Crystal record: CdSnZn2Te4 (I-4)

CdSnZn2Te4 was built from CdHgZn2Te4 (I-4; itself made from ZnTe by substitution) by replacing Hg by Sn.

How was it computed?
We optimised the atoms and lattice with plane-wave r2SCAN in our DFT code, keeping the symmetry. We then ran G0W0@PBEsol (VASP) on the result. For comparison we relaxed it with PBEsol (our DFT code).

Computing times, on virtual CPUs of a shared AMD EPYC server
Method | k-points | One run
r2SCAN (our DFT code) | 6×6×6 | 1.8 min on 1 CPU
PBEsol (our DFT code) | 6×6×6 | 73 s on 1 CPU
r2SCAN-L (VASP) | 6×6×6 | not given
HSE06 (our DFT code) | 3×3×3 | 55 s on 2 CPUs
G0W0@PBEsol (VASP) | 3×3×3 | not given
evGW0@PBEsol (VASP) | 2×2×2 | not given
One run is the wall time to compute the 8-atom cell from scratch, at fixed geometry with those k-points, plus any analysis of its bands, orbitals and charges, which differs between methods. Semilocal runs correct the energies, forces and stresses of HSE06 (our DFT code) for a coarse k-mesh, and a single run's time leaves them out.

The G0W0@PBEsol k-mesh misses a band edge, which was reached by a step of 0.18 eV along the r2SCAN bands. Spin-orbit coupling is left out of the properties listed below, though the crystal holds Te.

What does the calculation predict?
Property | Method and value
Band gap (eV) | r2SCAN gives 0.58, G0W0@PBEsol gives 0.83, PBEsol gives 0.30
Formation energy (eV/atom) | r2SCAN gives −0.367, PBEsol gives −0.236
Volume per atom (Å³) | r2SCAN gives 34.06, PBEsol gives 33.14
Mean static permittivity | PBEsol gives 15.6

In r2SCAN the gap is indirect; the valence edge is mainly Te p and Sn s; the conduction edge is mainly Cd s, Te p and Zn s. The self-consistent evGW0@PBEsol in the program VASP gives a band gap of 0.91 eV.

What is known of its stability?
At 0 K, PBEsol finds it unstable against strain.

Where are the atoms?
The crystal is tetragonal (I-4). Its primitive cell in JSON:
{"lattice_angstrom": [[-3.2915, 3.2915, 6.2876], [3.2915, -3.2915, 6.2876], [3.2915, 3.2915, -6.2876]], "species": ["Zn", "Zn", "Cd", "Te", "Te", "Te", "Te", "Sn"], "fractional": [[0.75, 0.25, 0.5], [0.5, 0.5, 0.0], [0.25, 0.75, 0.5], [0.6019, 0.1588, 0.025], [0.4231, 0.3981, 0.5569], [0.1338, 0.5769, 0.975], [0.8412, 0.8662, 0.4431], [0.0, 0.0, 0.0]]}